Relaxed structures: Sn2Te2Se

A uniaxial stress strained Sn2Te2Se along [100]. Positive strain is tensile. Indices refer to the conventional cell of the ordered crystal (Cmc21). The atoms and the rest of the lattice relaxed, so that the only stress is the imposed one.

Sn2Te2Se (Cmc21), -0.75% uniaxial strain along [100], relaxed in PBEsol (VASP):
{"group": "Cmc2_1", "cell": {"a": 4.114, "b": 23.679, "c": 5.956}, "sites": [["Se", "4a", 0, 0.1102, 0.4654], ["Sn", "4a", 0, 0.1019, 0.9671], ["Sn", "4a", 0, 0.3101, 0.9655], ["Te", "4a", 0, 0.2955, 0.4654], ["Te", "4a", 0, 0.4907, 0.4674]]}

Sn2Te2Se (Cmc21), -1.5% uniaxial strain along [100], relaxed in PBEsol (VASP):
{"group": "Cmc2_1", "cell": {"a": 4.083, "b": 23.809, "c": 5.957}, "sites": [["Se", "4a", 0, 0.1103, 0.4642], ["Sn", "4a", 0, 0.1018, 0.9686], ["Sn", "4a", 0, 0.31, 0.9643], ["Te", "4a", 0, 0.2956, 0.464], ["Te", "4a", 0, 0.4907, 0.4696]]}

Sn2Te2Se (Cmc21), -2.25% uniaxial strain along [100], relaxed in PBEsol (VASP):
{"group": "Cmc2_1", "cell": {"a": 4.052, "b": 23.937, "c": 5.959}, "sites": [["Se", "4a", 0, 0.1103, 0.4645], ["Sn", "4a", 0, 0.1019, 0.968], ["Sn", "4a", 0, 0.31, 0.9646], ["Te", "4a", 0, 0.2956, 0.4643], ["Te", "4a", 0, 0.4907, 0.4692]]}

Sn2Te2Se (Cmc21), -2.25% uniaxial strain along [100], other dimensions held, relaxed in PBEsol (VASP):
{"group": "Cmc2_1", "cell": {"a": 4.052, "b": 23.548, "c": 5.954}, "sites": [["Se", "4a", 0, 0.1093, 0.4654], ["Sn", "4a", 0, 0.1017, 0.9669], ["Sn", "4a", 0, 0.3098, 0.9654], ["Te", "4a", 0, 0.2955, 0.4654], ["Te", "4a", 0, 0.4915, 0.4676]]}
